Relaxed structures: InAlO3

Films of InAlO3 with (001) faces were cut to different thicknesses. Each has the bulk's composition, and bare surfaces. Indices refer to the conventional cell of the ordered crystal (C2/m). The in-plane lattice was held at the bulk's, and all atoms relaxed.

InAlO3 (C2/m), relaxed in PBE (GPAW):
{"group": "C2/m", "cell": {"a": 13.027, "b": 3.198, "c": 5.979, "beta": 101.22}, "sites": [["Al", "4i", 0.0886, 0, 0.7913], ["In", "4i", 0.1518, 0.5, 0.3116], ["O", "4i", 0.0208, 0.5, 0.7477], ["O", "4i", 0.1533, 0, 0.0811], ["O", "4i", 0.1701, 0, 0.5762]]}

The (001) surface of InAlO3 (C2/m), 5.9 Å film, relaxed in PBE (GPAW):
10
Lattice="3.1976 0 0 -1.5988 6.5141 0 0 0 17.963" pbc="T T F"
O 0 1.852 6.624
O 0 5.793 6.997
Al 0 0.233 7.311
In 0 3.634 7.543
O 1.599 3.793 8.845
O 0 0.41 9.118
In 1.599 0.569 10.42
Al 1.599 3.97 10.652
O 0 4.924 10.966
O 1.599 2.351 11.339

The (001) surface of InAlO3 (C2/m), 11.7 Å film, relaxed in PBE (GPAW):
20
Lattice="3.1976 0 0 -1.5988 6.5141 0 0 0 23.8297" pbc="T T F"
O 0 1.701 6.579
O 0 5.719 7.195
In 0 3.519 7.418
Al 0 0.197 7.497
O 1.599 3.461 8.719
O 0 0.561 9.286
Al 1.599 4.043 10.381
O 0 4.858 10.554
In 1.599 0.546 10.677
O 1.599 2.643 11.542
O 0 0.404 12.287
In 0 2.501 13.153
O 0 4.703 13.276
Al 1.599 5.518 13.448
O 1.599 2.486 14.543
O 1.599 6.1 15.11
Al 1.599 2.85 16.333
In 0 6.042 16.411
O 0 3.842 16.635
O 1.599 1.346 17.251

The (001) surface of InAlO3 (C2/m), 17.6 Å film, relaxed in PBE (GPAW):
30
Lattice="3.1976 0 0 -1.5988 6.5141 0 0 0 29.6964" pbc="T T F"
O 0 1.713 6.595
O 0 5.738 7.198
In 0 3.541 7.407
Al 0 0.209 7.515
O 1.599 3.504 8.705
O 0 0.546 9.31
Al 1.599 4.06 10.373
O 0 4.848 10.591
In 1.599 0.521 10.71
O 1.599 2.648 11.507
O 0 0.395 12.311
In 0 2.537 13.076
O 0 4.742 13.383
Al 1.599 5.6 13.584
O 1.599 2.259 14.42
O 1.599 6.147 15.277
Al 1.599 2.806 16.112
O 0 3.663 16.313
In 0 5.868 16.621
O 1.599 1.496 17.386
O 1.599 5.758 18.189
In 0 1.37 18.986
O 0 3.557 19.106
Al 1.599 4.346 19.324
O 1.599 1.345 20.387
O 1.599 4.901 20.991
Al 1.599 1.682 22.182
In 0 4.864 22.289
O 0 2.668 22.499
O 1.599 0.178 23.101
